Relaxed structures: Rb3K3TeS2Se3

In Rb3K3TeS2Se3, a fraction x of the Rb atoms was replaced by Cs. Every composition used one cell of 12 atoms with 3 of these sites, and the atoms and the lattice relaxed.

Rb3K3TeS2Se3 (R3), relaxed in vdW-DF3-opt1 (Quantum ESPRESSO):
{"group": "R3", "cell": {"a": 9.023, "c": 17.901}, "sites": [["K", "9b", 0.0019, 0.6569, 0.1607], ["Rb", "9b", 0.0219, 0.3334, 0.6586], ["S", "3a", 0, 0, 0.5562], ["S", "3a", 0, 0, 0.89], ["Se", "3a", 0, 0, 0.0912], ["Se", "3a", 0, 0, 0.4266], ["Se", "3a", 0, 0, 0.7613], ["Te", "3a", 0, 0, 0.2376]]}

Rb3K3TeS2Se3 (R3), relaxed in HISS (our DFT code):
{"group": "R3", "cell": {"a": 9.162, "c": 18.408}, "sites": [["K", "9b", 0.0021, 0.6558, 0.1607], ["Rb", "9b", 0.0215, 0.3343, 0.659], ["S", "3a", 0, 0, 0.5529], ["S", "3a", 0, 0, 0.8862], ["Se", "3a", 0, 0, 0.0947], ["Se", "3a", 0, 0, 0.4297], ["Se", "3a", 0, 0, 0.7636], ["Te", "3a", 0, 0, 0.2343]]}

Rb3K3TeS2Se3 (R3), relaxed in LDA (SIESTA):
{"group": "R3", "cell": {"a": 8.891, "c": 17.44}, "sites": [["K", "9b", 0.0016, 0.6564, 0.8276], ["Rb", "9b", 0.0002, 0.3531, 0.992], ["S", "3a", 0, 0, 0.2263], ["S", "3a", 0, 0, 0.5592], ["Se", "3a", 0, 0, 0.0922], ["Se", "3a", 0, 0, 0.4259], ["Se", "3a", 0, 0, 0.7537], ["Te", "3a", 0, 0, 0.9042]]}

CsRb2K3TeS2Se3 (P1), relaxed in PBEsol (our DFT code):
12
Lattice="2.6159 4.6082 6.071 -5.2874 0.0191 6.0807 2.6028 -4.5473 6.0314" pbc="T T T"
Rb 0.134 0.147 5.939
Se -2.671 -1.448 7.75
Se 2.58 -1.446 7.802
Se -0.08 3.062 7.8
K -0.065 -2.939 8.945
K -2.752 1.514 9.021
K 2.734 1.538 8.97
S -2.634 -1.459 10.047
S 2.553 -1.497 10.082
Te 0.05 3.037 10.394
Rb -0.052 -0.173 11.958
Cs 5.047 0.158 11.956

CsRb2K3TeS2Se3 (P1), relaxed in r2SCAN (our DFT code):
12
Lattice="2.6419 4.6482 6.258 -5.3297 0.0151 6.2668 2.627 -4.5923 6.2222" pbc="T T T"
Rb 0.137 0.138 6.12
Se -2.662 -1.484 8.051
Se 2.606 -1.457 8.073
Se -0.069 3.07 8.057
K -0.052 -2.97 9.235
K -2.781 1.519 9.29
K 2.766 1.548 9.252
S -2.658 -1.467 10.347
S 2.577 -1.509 10.355
Te 0.03 3.068 10.651
Rb -0.044 -0.175 12.332
Cs 5.09 0.159 12.336

CsRb2K3TeS2Se3 (P1), relaxed in vdW-DF3-opt1 (Quantum ESPRESSO):
12
Lattice="2.6058 4.5797 6.0612 -5.2449 0.0107 6.0677 2.5837 -4.5202 6.0263" pbc="T T T"
Rb 0.151 0.143 5.918
Se -2.642 -1.445 7.737
Se 2.565 -1.436 7.785
Se -0.074 3.032 7.765
K -0.059 -2.935 8.936
K -2.724 1.504 9.009
K 2.727 1.525 8.957
S 2.529 -1.492 10.082
S -2.611 -1.447 10.054
Te 0.065 3.01 10.381
Rb -0.049 -0.183 11.939
Cs 5.01 0.163 11.935

CsRb2K3TeS2Se3 (P1), relaxed in HISS (our DFT code):
12
Lattice="2.6368 4.6413 6.2464 -5.3307 0.0196 6.2565 2.6293 -4.5891 6.2102" pbc="T T T"
Rb 0.128 0.136 6.116
Se -2.662 -1.485 8.045
Se 2.608 -1.461 8.066
Se -0.068 3.071 8.058
K -0.051 -2.958 9.222
K 2.76 1.545 9.234
K -2.787 1.514 9.273
S -2.662 -1.468 10.31
S 2.582 -1.505 10.319
Te 0.018 3.071 10.623
Rb -0.042 -0.169 12.31
Cs 5.092 0.15 12.315

CsRb2K3TeS2Se3 (P1), relaxed in LDA (SIESTA):
12
Lattice="2.5751 4.5314 5.8844 -5.1663 0.0117 5.8828 2.5416 -4.4502 5.8388" pbc="T T T"
Rb 0.143 0.166 5.75
Se -2.657 -1.358 7.468
Se 2.519 -1.413 7.502
Se -0.093 3.037 7.49
K -0.073 -2.888 8.644
K 2.714 1.498 8.685
K -2.671 1.508 8.763
S 2.493 -1.476 9.818
S -2.558 -1.431 9.805
Te 0.139 2.948 10.108
Rb -0.059 -0.175 11.565
Cs 4.95 0.169 11.557

Cs2RbK3TeS2Se3 (P1), relaxed in PBEsol (our DFT code):
12
Lattice="2.6693 4.5495 6.1642 -5.2813 -0.0095 6.1467 2.6919 -4.6076 6.1974" pbc="T T T"
Cs 0.218 0.076 6.018
Se -2.582 -1.583 7.871
Se 2.707 -1.599 8.01
Se 0.084 3.052 7.961
K -2.691 1.41 9.099
K 2.765 1.459 9.14
K 0.029 -2.966 9.173
S -2.638 -1.581 10.166
S 2.737 -1.556 10.285
Te -0.057 3.063 10.551
Cs 0.071 -0.256 12.204
Rb 5.151 0.056 12.207

Cs2RbK3TeS2Se3 (P1), relaxed in r2SCAN (our DFT code):
12
Lattice="2.6897 4.5953 6.3635 -5.3375 -0.009 6.3519 2.7085 -4.6459 6.3936" pbc="T T T"
Cs 0.218 0.084 6.218
Se -2.661 -1.581 8.198
Se 0.066 3.098 8.229
Se 2.724 -1.615 8.293
K -2.727 1.431 9.411
K 2.781 1.465 9.442
K 0.013 -2.977 9.456
S -2.668 -1.601 10.493
S 2.754 -1.57 10.572
Te -0.031 3.093 10.821
Cs 0.051 -0.254 12.597
Rb 5.206 0.052 12.605

Cs2RbK3TeS2Se3 (P1), relaxed in LDA (SIESTA):
12
Lattice="2.631 4.4165 5.9198 -5.1588 0.0201 5.8621 2.7377 -4.5612 5.9798" pbc="T T T"
Cs 0.278 0.094 5.741
Se -2.233 -1.671 7.473
Se 2.745 -1.616 7.585
Se 0.147 2.935 7.72
K -2.609 1.344 8.633
K 2.794 1.404 8.697
K 0.177 -2.976 8.916
S -2.541 -1.533 9.806
S 2.797 -1.569 9.887
Te -0.214 3.021 10.364
Cs 0.229 -0.334 11.686
Rb 4.936 0.08 11.668

Cs3K3TeS2Se3 (R3), relaxed in HSE06 (our DFT code):
{"group": "R3", "cell": {"a": 9.322, "c": 19.588}, "sites": [["Cs", "9b", 0.0226, 0.3336, 0.6593], ["K", "9b", 0.0028, 0.656, 0.1605], ["S", "3a", 0, 0, 0.5469], ["S", "3a", 0, 0, 0.8843], ["Se", "3a", 0, 0, 0.0997], ["Se", "3a", 0, 0, 0.4305], ["Se", "3a", 0, 0, 0.7686], ["Te", "3a", 0, 0, 0.2313]]}

Cs3K3TeS2Se3 (R3), relaxed in HISS (our DFT code):
{"group": "R3", "cell": {"a": 9.285, "c": 19.409}, "sites": [["Cs", "9b", 0.0235, 0.3336, 0.3259], ["K", "9b", 0.0029, 0.6558, 0.8272], ["S", "3a", 0, 0, 0.2132], ["S", "3a", 0, 0, 0.5512], ["Se", "3a", 0, 0, 0.0966], ["Se", "3a", 0, 0, 0.4353], ["Se", "3a", 0, 0, 0.7666], ["Te", "3a", 0, 0, 0.8985]]}

Cs3K3TeS2Se3 (R3), relaxed in LDA (SIESTA):
{"group": "R3", "cell": {"a": 8.994, "c": 18.382}, "sites": [["Cs", "9b", 0.0026, 0.3597, 0.992], ["K", "9b", 0.0032, 0.6579, 0.8271], ["S", "3a", 0, 0, 0.2164], ["S", "3a", 0, 0, 0.5585], ["Se", "3a", 0, 0, 0.0897], ["Se", "3a", 0, 0, 0.4332], ["Se", "3a", 0, 0, 0.7616], ["Te", "3a", 0, 0, 0.9038]]}
